Relaxed structures: ScInN2

Films of ScInN2 with (100) faces were cut to different thicknesses. Each has the bulk's composition, and bare surfaces. Indices refer to the conventional cell of the ordered crystal (C2/m). On the cubic axes of the simpler crystal in which Sc and In aren't told apart, (100) is of the type {110}. The in-plane lattice was held at the bulk's, and all atoms relaxed.

ScInN2 (C2/m), relaxed in PBEsol (GPAW):
{"group": "C2/m", "cell": {"a": 10.684, "b": 3.231, "c": 9.109, "beta": 115.53}, "sites": [["In", "2c", 0, 0, 0.5], ["In", "4i", 0.1634, 0.5, 0.3283], ["N", "4i", 0.0087, 0, 0.7604], ["N", "4i", 0.1656, 0.5, 0.0754], ["N", "4i", 0.1674, 0.5, 0.5841], ["Sc", "2a", 0, 0, 0], ["Sc", "4i", 0.1673, 0.5, 0.8359]]}

The (100) surface of ScInN2 (C2/m), 4.8 Å film, relaxed in PBEsol (GPAW):
12
Lattice="9.109 0 0 0 3.2313 0 0 0 16.233" pbc="T T F"
In 4.49 0 6.514
Sc 0.237 0 6.578
N 2.284 0 6.584
N 6.649 0 6.588
N 0.143 1.616 7.841
Sc 2.301 1.616 8.117
In 6.856 1.616 8.117
N 4.459 1.616 8.392
N 2.318 0 9.649
N 7.063 0 9.645
In 0.112 0 9.719
Sc 4.365 0 9.655

The (100) surface of ScInN2 (C2/m), 9.7 Å film, relaxed in PBEsol (GPAW):
24
Lattice="9.109 0 0 0 3.2313 0 0 0 21.063" pbc="T T F"
N 6.816 0 6.501
In 4.527 0 6.583
Sc 0.101 0 6.673
N 2.199 0 6.653
N 0.091 1.616 7.971
Sc 2.353 1.616 8.048
In 6.834 1.616 7.978
N 4.516 1.616 8.184
N 6.889 0 9.707
In 0.066 0 9.774
N 2.361 0 9.775
Sc 4.57 0 9.762
Sc 2.334 1.616 11.301
N 4.543 1.616 11.288
In 6.837 1.616 11.289
N 0.015 1.616 11.356
N 2.387 0 12.879
Sc 4.55 0 13.015
In 0.069 0 13.085
N 6.812 0 13.092
N 4.704 1.616 14.41
Sc 6.802 1.616 14.39
In 2.376 1.616 14.48
N 0.087 1.616 14.562

The (100) surface of ScInN2 (C2/m), 14.5 Å film, relaxed in PBEsol (GPAW):
36
Lattice="9.109 0 0 0 3.2313 0 0 0 25.893" pbc="T T F"
N 6.797 0 6.511
N 2.208 0 6.649
In 4.526 0 6.586
Sc 0.119 0 6.66
N 0.093 1.616 7.958
In 6.832 1.616 7.995
Sc 2.355 1.616 8.064
N 4.511 1.616 8.212
In 0.06 0 9.743
Sc 4.566 0 9.749
N 6.887 0 9.71
N 2.361 0 9.764
N 0.044 1.616 11.331
Sc 2.335 1.616 11.322
N 4.527 1.616 11.341
In 6.836 1.616 11.345
In 0.048 0 12.947
N 2.377 0 12.884
Sc 4.602 0 12.947
N 6.828 0 13.009
In 2.368 1.616 14.548
N 0.051 1.616 14.562
N 4.677 1.616 14.552
Sc 6.869 1.616 14.571
Sc 4.638 0 16.144
N 6.844 0 16.129
In 0.035 0 16.15
N 2.318 0 16.183
N 4.694 1.616 17.681
Sc 6.85 1.616 17.829
N 0.002 1.616 17.935
In 2.373 1.616 17.898
N 6.996 0 19.244
Sc 9.085 0 19.233
In 4.679 0 19.307
N 2.407 0 19.382
